Relaxed structures: Fe5Al3

In Fe5Al3, one Al atom in 12 was replaced by Si, Ga or Pb. All runs used one cell of 32 atoms, in which the atoms and the lattice relaxed.

Si substituting for Al in Fe5Al3 (Im-3m), 1 in 12, spin-polarized, relaxed in PBEsol (our DFT code):
{"group": "I4/mmm", "cell": {"a": 7.947, "c": 11.224}, "sites": [["Al", "2b", 0, 0, 0.5], ["Al", "4d", 0, 0.5, 0.25], ["Al", "8f", 0.25, 0.25, 0.25], ["Al", "8h", 0.2484, 0.2484, 0.5], ["Fe", "4c", 0, 0.5, 0], ["Fe", "4e", 0, 0, 0.2507], ["Fe", "16n", 0, 0.2454, 0.1224], ["Fe", "16n", 0, 0.2499, 0.3748], ["Si", "2a", 0, 0, 0]]}

Si substituting for Al in Fe5Al3 (Im-3m), 1 in 12, spin-polarized, relaxed in r2SCAN (VASP) (doubtful):
{"group": "I4/mmm", "cell": {"a": 8.603, "c": 10.731}, "sites": [["Al", "2b", 0, 0, 0.5], ["Al", "4d", 0, 0.5, 0.25], ["Al", "8f", 0.25, 0.25, 0.25], ["Al", "8h", 0.2475, 0.2475, 0.5], ["Fe", "4c", 0, 0.5, 0], ["Fe", "4e", 0, 0, 0.2489], ["Fe", "16n", 0, 0.2466, 0.1214], ["Fe", "16n", 0, 0.2498, 0.3749], ["Si", "2a", 0, 0, 0]]}

Ga substituting for Al in Fe5Al3 (Im-3m), 1 in 12, spin-polarized, relaxed in PBEsol (our DFT code):
{"group": "I4/mmm", "cell": {"a": 7.964, "c": 11.277}, "sites": [["Al", "2a", 0, 0, 0], ["Al", "4d", 0, 0.5, 0.25], ["Al", "8f", 0.25, 0.25, 0.25], ["Al", "8h", 0.2479, 0.2479, 0], ["Fe", "4c", 0, 0.5, 0], ["Fe", "4e", 0, 0, 0.2494], ["Fe", "16n", 0, 0.2495, 0.3759], ["Fe", "16n", 0, 0.2503, 0.1255], ["Ga", "2b", 0, 0, 0.5]]}

Pb substituting for Al in Fe5Al3 (Im-3m), 1 in 12, spin-polarized, relaxed in PBEsol (our DFT code):
{"group": "I4/mmm", "cell": {"a": 8.045, "c": 11.337}, "sites": [["Al", "2b", 0, 0, 0.5], ["Al", "4d", 0, 0.5, 0.25], ["Al", "8f", 0.25, 0.25, 0.25], ["Al", "8h", 0.2448, 0.2448, 0.5], ["Fe", "4c", 0, 0.5, 0], ["Fe", "4e", 0, 0, 0.2541], ["Fe", "16n", 0, 0.2504, 0.3741], ["Fe", "16n", 0, 0.2582, 0.1273], ["Pb", "2a", 0, 0, 0]]}

Pb substituting for Al in Fe5Al3 (Im-3m), 1 in 12, spin-polarized, relaxed in r2SCAN (VASP) (doubtful):
{"group": "I4/mmm", "cell": {"a": 8.718, "c": 10.84}, "sites": [["Al", "2b", 0, 0, 0.5], ["Al", "4d", 0, 0.5, 0.25], ["Al", "8f", 0.25, 0.25, 0.25], ["Al", "8h", 0.2474, 0.2474, 0.5], ["Fe", "4c", 0, 0.5, 0], ["Fe", "4e", 0, 0, 0.2559], ["Fe", "16n", 0, 0.2507, 0.3745], ["Fe", "16n", 0, 0.2573, 0.1295], ["Pb", "2a", 0, 0, 0]]}
